Computed properties of PbAl2SnO6 (Fm-3m)

PbAl2SnO6 was modelled from PbTi2SnO6 (Fm-3m; itself made from PbTiO3 by substitution) by replacing Ti by Al.

How was it computed?
PBEsol: plane-wave DFT (VASP), gave the structure
PET-OMat-S: machine-learned potential, relaxed for itself
r2SCAN: meta-GGA DFT (VASP), at the PBEsol geometry

Computing times, on virtual CPUs of a shared server
Method | k-points | One run
PBEsol (VASP) | 7×7×7 | 41 s on 1 CPU
r2SCAN (VASP) | 7×7×7 | 2.3 min on 1 CPU
PET-OMat-S | n/a | under 1 s on 1 CPU
One run is the wall time to compute the 10-atom cell from scratch, at fixed geometry with those k-points, plus any analysis of its bands, orbitals and charges, which differs between methods.

A machine-learned potential finds that this structure, once disturbed, distorts and gains at least 250 meV per atom. The density of states is a broadened average over interpolated bands, and can be 20% or more from the value at the Fermi level itself.

Where are the atoms?
The crystal is cubic, Fm-3m (No. 225), with a = 7.472 Å. Its sites are O 24d (0, 1/4, 1/4); Al 8c (1/4, 1/4, 1/4); Sn 4b (0, 0, 1/2); Pb 4a (0, 0, 0).

What does the calculation predict?
Property | Method and value
Formation energy (eV/atom) | PBEsol gives −1.930
Volume per atom (Å³) | PBEsol gives 10.43, PET-OMat-S gives 10.86
Bulk modulus (GPa) | PET-OMat-S gives 150
Density of states at E_F (states/eV per atom) | PBEsol gives 0.46, r2SCAN gives 0.39

It has no band gap in PBEsol, and the states at the Fermi level are mainly O p.

What is known of its stability?
At 0 K, PET-OMat-S finds it unstable, with imaginary vibration at the zone centre (down to 304i cm⁻¹).